Relaxed structures: FeAl

Biaxial strain was applied to FeAl in the (001) plane. Positive strain is tensile. The atoms and the rest of the lattice relaxed, so that the only stress is the imposed one.

FeAl (Pm-3m), -0.8% biaxial strain in the (001) plane, spin-polarized, relaxed in PBE (VASP):
{"group": "P4/mmm", "cell": {"a": 2.851, "c": 2.898}, "sites": [["Al", "1a", 0, 0, 0], ["Fe", "1d", 0.5, 0.5, 0.5]]}

FeAl (Pm-3m), +0.8% biaxial strain in the (001) plane, spin-polarized, relaxed in PBE (VASP):
{"group": "P4/mmm", "cell": {"a": 2.897, "c": 2.85}, "sites": [["Al", "1a", 0, 0, 0], ["Fe", "1d", 0.5, 0.5, 0.5]]}

FeAl (Pm-3m), +1.6% biaxial strain in the (001) plane, spin-polarized, relaxed in PBE (VASP):
{"group": "P4/mmm", "cell": {"a": 2.92, "c": 2.827}, "sites": [["Al", "1a", 0, 0, 0], ["Fe", "1d", 0.5, 0.5, 0.5]]}

FeAl (Pm-3m), +1.6% biaxial strain in the (001) plane, other dimensions held, spin-polarized, relaxed in PBE (VASP):
{"group": "P4/mmm", "cell": {"a": 2.92, "c": 2.874}, "sites": [["Al", "1a", 0, 0, 0], ["Fe", "1d", 0.5, 0.5, 0.5]]}
